Relaxed structures: Ti4CoIr3Sb4

In Ti4CoIr3Sb4, every Ti atom was replaced by Zr or Hf. Each began in the structure of Ti4CoIr3Sb4, and the atoms and the lattice relaxed within its symmetry.

Ti4CoIr3Sb4 (P-43m), relaxed in PBEsol (VASP):
{"group": "P-43m", "cell": {"a": 6.04}, "sites": [["Co", "1a", 0, 0, 0], ["Ir", "3c", 0, 0.5, 0.5], ["Sb", "4e", 0.2412, 0.2412, 0.7588], ["Ti", "4e", 0.2481, 0.2481, 0.2481]]}

Ti4CoIr3Sb4 (P-43m), relaxed in LDA (GPAW):
{"group": "P-43m", "cell": {"a": 5.987}, "sites": [["Co", "1a", 0, 0, 0], ["Ir", "3c", 0, 0.5, 0.5], ["Sb", "4e", 0.2412, 0.2412, 0.7588], ["Ti", "4e", 0.2476, 0.2476, 0.2476]]}

Ti4CoIr3Sb4 (P-43m), relaxed in LAK (VASP):
{"group": "P-43m", "cell": {"a": 6.126}, "sites": [["Co", "1a", 0, 0, 0], ["Ir", "3c", 0, 0.5, 0.5], ["Sb", "4e", 0.2425, 0.2425, 0.7575], ["Ti", "4e", 0.2481, 0.2481, 0.2481]]}

Zr4CoIr3Sb4 (P-43m), relaxed in LAK (VASP):
{"group": "P-43m", "cell": {"a": 6.332}, "sites": [["Co", "1a", 0, 0, 0], ["Ir", "3c", 0, 0.5, 0.5], ["Sb", "4e", 0.2454, 0.2454, 0.7546], ["Zr", "4e", 0.2465, 0.2465, 0.2465]]}

Zr4CoIr3Sb4 (P-43m), relaxed in LDA (SIESTA):
{"group": "P-43m", "cell": {"a": 6.195}, "sites": [["Co", "1a", 0, 0, 0], ["Ir", "3c", 0, 0.5, 0.5], ["Sb", "4e", 0.2448, 0.2448, 0.7552], ["Zr", "4e", 0.2453, 0.2453, 0.2453]]}

Hf4CoIr3Sb4 (P-43m), relaxed in LDA (GPAW):
{"group": "P-43m", "cell": {"a": 6.153}, "sites": [["Co", "1a", 0, 0, 0], ["Hf", "4e", 0.2461, 0.2461, 0.2461], ["Ir", "3c", 0, 0.5, 0.5], ["Sb", "4e", 0.2437, 0.2437, 0.7563]]}

Hf4CoIr3Sb4 (P-43m), relaxed in LAK (VASP):
{"group": "P-43m", "cell": {"a": 6.288}, "sites": [["Co", "1a", 0, 0, 0], ["Hf", "4e", 0.2473, 0.2473, 0.2473], ["Ir", "3c", 0, 0.5, 0.5], ["Sb", "4e", 0.2441, 0.2441, 0.7559]]}

Zr4CoIr3Sb4 (P-43m), held on the lattice of Ti4CoIr3Sb4, relaxed in PBEsol (VASP):
{"group": "P-43m", "cell": {"a": 6.04}, "sites": [["Co", "1a", 0, 0, 0], ["Ir", "3c", 0, 0.5, 0.5], ["Sb", "4e", 0.2451, 0.2451, 0.7549], ["Zr", "4e", 0.244, 0.244, 0.244]]}

Zr4CoIr3Sb4 (P-43m), held on the lattice of Ti4CoIr3Sb4, relaxed in LAK (VASP):
{"group": "P-43m", "cell": {"a": 6.127}, "sites": [["Co", "1a", 0, 0, 0], ["Ir", "3c", 0, 0.5, 0.5], ["Sb", "4e", 0.246, 0.246, 0.754], ["Zr", "4e", 0.2445, 0.2445, 0.2445]]}

Zr4CoIr3Sb4 (P-43m), held on the lattice of Ti4CoIr3Sb4, relaxed in LDA (SIESTA):
{"group": "P-43m", "cell": {"a": 6.004}, "sites": [["Co", "1a", 0, 0, 0], ["Ir", "3c", 0, 0.5, 0.5], ["Sb", "4e", 0.2443, 0.2443, 0.7557], ["Zr", "4e", 0.2442, 0.2442, 0.2442]]}
